Relaxed structures: CsH

Films of CsH with (110) faces were cut to different thicknesses. Each has the bulk's composition, and bare surfaces. The in-plane lattice was held at the bulk's, and all atoms relaxed.

The (110) surface of CsH (Pm-3m), 5.4 Å film, relaxed in PBE (Quantum ESPRESSO):
4
Lattice="3.8503 0 0 0 5.4452 0 0 0 15.7227" pbc="T T F"
Cs 0 2.723 6.521
H 1.925 0 6.761
H 1.925 2.723 8.962
Cs 0 0 9.201

The (110) surface of CsH (Pm-3m), 10.9 Å film, relaxed in PBE (Quantum ESPRESSO):
8
Lattice="3.8503 0 0 0 5.4452 0 0 0 21.168" pbc="T T F"
Cs 0 2.723 6.522
H 1.925 0 6.684
H 1.925 2.723 9.121
Cs 0 0 9.217
H 1.925 0 12.047
Cs 0 2.723 11.951
H 1.925 2.723 14.484
Cs 0 0 14.646

The (110) surface of CsH (Pm-3m), 16.3 Å film, relaxed in PBE (Quantum ESPRESSO):
12
Lattice="3.8503 0 0 0 5.4452 0 0 0 26.6134" pbc="T T F"
Cs 0 2.723 6.522
H 1.925 0 6.674
H 1.925 2.723 9.142
Cs 0 0 9.216
Cs 0 2.723 11.944
H 1.925 0 11.978
H 1.925 2.723 14.636
Cs 0 0 14.669
Cs 0 2.723 17.397
H 1.925 0 17.472
H 1.925 2.723 19.939
Cs 0 0 20.091

The (110) surface of CsH (Pm-3m), 21.8 Å film, relaxed in PBE (Quantum ESPRESSO):
16
Lattice="3.8503 0 0 0 5.4452 0 0 0 32.0588" pbc="T T F"
Cs 0 2.723 6.516
H 1.925 0 6.667
H 1.925 2.723 9.139
Cs 0 0 9.211
Cs 0 2.723 11.94
H 1.925 0 11.966
Cs 0 0 14.666
H 1.925 2.723 14.654
H 1.925 0 17.405
Cs 0 2.723 17.393
Cs 0 0 20.118
H 1.925 2.723 20.093
Cs 0 2.723 22.848
H 1.925 0 22.92
H 1.925 2.723 25.392
Cs 0 0 25.543
